Relaxed structures: WMoN2

Biaxial strain was applied to WMoN2 in the (10-10) plane. Positive strain is tensile. The atoms and the rest of the lattice relaxed, so that the only stress is the imposed one.

WMoN2 (P3m1), -0.5% biaxial strain in the (10-10) plane, relaxed in PBEsol (VASP):
{"group": "Cm", "cell": {"a": 4.931, "b": 2.822, "c": 11.347, "beta": 90.01}, "sites": [["Mo", "2a", 0, 0, 0.4979], ["Mo", "2a", 0.4995, 0.5, 0.2515], ["N", "2a", 0.1677, 0.5, 0.6299], ["N", "2a", 0.1677, 0.5, 0.8693], ["N", "2a", 0.3323, 0, 0.372], ["N", "2a", 0.3323, 0, 0.1289], ["W", "2a", 0, 0, 0.0019], ["W", "2a", 0.0004, 0, 0.7486]]}

WMoN2 (P3m1), -1% biaxial strain in the (10-10) plane, relaxed in PBEsol (VASP):
{"group": "Cm", "cell": {"a": 4.95, "b": 2.808, "c": 11.29, "beta": 90.02}, "sites": [["Mo", "2a", 0.0001, 0, 0.498], ["Mo", "2a", 0.4989, 0.5, 0.2515], ["N", "2a", 0.1688, 0.5, 0.8695], ["N", "2a", 0.1688, 0.5, 0.6297], ["N", "2a", 0.3312, 0, 0.372], ["N", "2a", 0.3312, 0, 0.1289], ["W", "2a", 0.0001, 0, 0.0018], ["W", "2a", 0.0009, 0, 0.7486]]}

WMoN2 (P3m1), -1.5% biaxial strain in the (10-10) plane, relaxed in PBEsol (VASP):
{"group": "Cm", "cell": {"a": 4.969, "b": 2.794, "c": 11.233, "beta": 90.02}, "sites": [["Mo", "2a", 0.0001, 0, 0.498], ["Mo", "2a", 0.4984, 0.5, 0.2515], ["N", "2a", 0.1699, 0.5, 0.8697], ["N", "2a", 0.1699, 0.5, 0.6295], ["N", "2a", 0.3301, 0, 0.372], ["N", "2a", 0.3301, 0, 0.1289], ["W", "2a", 0.0002, 0, 0.0018], ["W", "2a", 0.0014, 0, 0.7486]]}

WMoN2 (P3m1), -1.5% biaxial strain in the (10-10) plane, other dimensions held, relaxed in PBEsol (VASP):
{"group": "Cm", "cell": {"a": 4.913, "b": 2.794, "c": 11.233, "beta": 90.0}, "sites": [["Mo", "2a", 0, 0, 0.4981], ["Mo", "2a", 0.4991, 0.5, 0.2515], ["N", "2a", 0.1686, 0.5, 0.8698], ["N", "2a", 0.1686, 0.5, 0.6293], ["N", "2a", 0.3314, 0, 0.129], ["N", "2a", 0.3315, 0, 0.3721], ["W", "2a", 0, 0, 0.0017], ["W", "2a", 0.0007, 0, 0.7486]]}
